Relaxed structures: C4H12F4O2Te2Pb2

In C4H12F4O2Te2Pb2 at 4.5 GPa, every Pb atom was replaced by Si or Ge. Each began in the structure of C4H12F4O2Te2Pb2, and the atoms and the lattice relaxed at 4.5 GPa within its symmetry.

C4H12F4O2Te2Pb2 (P-1), at 4.5 GPa, relaxed in r2SCAN+rVV10+SOC:
{"group": "P-1", "cell": {"a": 5.649, "b": 6.981, "c": 7.468, "alpha": 80.82, "beta": 69.57, "gamma": 72.72}, "sites": [["C", "2i", 0.2547, 0.5316, 0.8068], ["C", "2i", 0.3859, 0.2313, 0.4474], ["F", "2i", 0.1055, 0.1362, 0.8809], ["F", "2i", 0.4653, 0.815, 0.9831], ["H", "2i", 0.1367, 0.6278, 0.9243], ["H", "2i", 0.1934, 0.2107, 0.5275], ["H", "2i", 0.2132, 0.5902, 0.6736], ["H", "2i", 0.2376, 0.3785, 0.8454], ["H", "2i", 0.4879, 0.2559, 0.5375], ["H", "2i", 0.491, 0.8917, 0.6445], ["O", "2i", 0.211, 0.7061, 0.395], ["Pb", "2i", 0.1461, 0.0092, 0.1949], ["Te", "2i", 0.3503, 0.4792, 0.2462]]}

C4H12F4O2Te2Ge2 (P-1), at 4.5 GPa, relaxed in r2SCAN+rVV10:
{"group": "P-1", "cell": {"a": 5.462, "b": 6.915, "c": 7.295, "alpha": 96.61, "beta": 91.21, "gamma": 111.63}, "sites": [["C", "2i", 0.2645, 0.4504, 0.2492], ["C", "2i", 0.3923, 0.7978, 0.63], ["F", "2i", 0.1499, 0.8045, 0.091], ["F", "2i", 0.3072, 0.1602, 0.9163], ["Ge", "2i", 0.0211, 0.0831, 0.7427], ["H", "2i", 0.1142, 0.3413, 0.1477], ["H", "2i", 0.1935, 0.7518, 0.5665], ["H", "2i", 0.2252, 0.4146, 0.3891], ["H", "2i", 0.2922, 0.6112, 0.2334], ["H", "2i", 0.4549, 0.9497, 0.7156], ["H", "2i", 0.4675, 0.2093, 0.4716], ["O", "2i", 0.174, 0.3345, 0.6414], ["Te", "2i", 0.3752, 0.5782, 0.8128]]}

C4H12F4O2Te2Ge2 (P-1), at 4.5 GPa, relaxed in rVV10:
{"group": "P-1", "cell": {"a": 5.533, "b": 6.978, "c": 7.342, "alpha": 97.73, "beta": 92.04, "gamma": 111.35}, "sites": [["C", "2i", 0.2555, 0.4435, 0.25], ["C", "2i", 0.3902, 0.7997, 0.6329], ["F", "2i", 0.1534, 0.7945, 0.0952], ["F", "2i", 0.3019, 0.1481, 0.9245], ["Ge", "2i", 0.0162, 0.0817, 0.7388], ["H", "2i", 0.1045, 0.3342, 0.1465], ["H", "2i", 0.1904, 0.7501, 0.5698], ["H", "2i", 0.2227, 0.4086, 0.3896], ["H", "2i", 0.2807, 0.6038, 0.2379], ["H", "2i", 0.4526, 0.9521, 0.7206], ["H", "2i", 0.4748, 0.2094, 0.4698], ["O", "2i", 0.183, 0.3318, 0.6388], ["Te", "2i", 0.3846, 0.5833, 0.8162]]}

C4H12F4O2Te2Ge2 (P-1), at 4.5 GPa, relaxed in r2SCAN+rVV10+SOC:
{"group": "P-1", "cell": {"a": 5.464, "b": 6.913, "c": 7.297, "alpha": 96.65, "beta": 91.18, "gamma": 111.66}, "sites": [["C", "2i", 0.2646, 0.4503, 0.2489], ["C", "2i", 0.3921, 0.7978, 0.6299], ["F", "2i", 0.1501, 0.8046, 0.0914], ["F", "2i", 0.3068, 0.1601, 0.9157], ["Ge", "2i", 0.0209, 0.083, 0.7423], ["H", "2i", 0.1147, 0.3412, 0.1472], ["H", "2i", 0.1932, 0.7517, 0.5666], ["H", "2i", 0.2251, 0.4145, 0.3888], ["H", "2i", 0.2927, 0.6113, 0.2332], ["H", "2i", 0.4549, 0.9498, 0.7155], ["H", "2i", 0.468, 0.2096, 0.4717], ["O", "2i", 0.1739, 0.3344, 0.641], ["Te", "2i", 0.375, 0.5782, 0.8127]]}
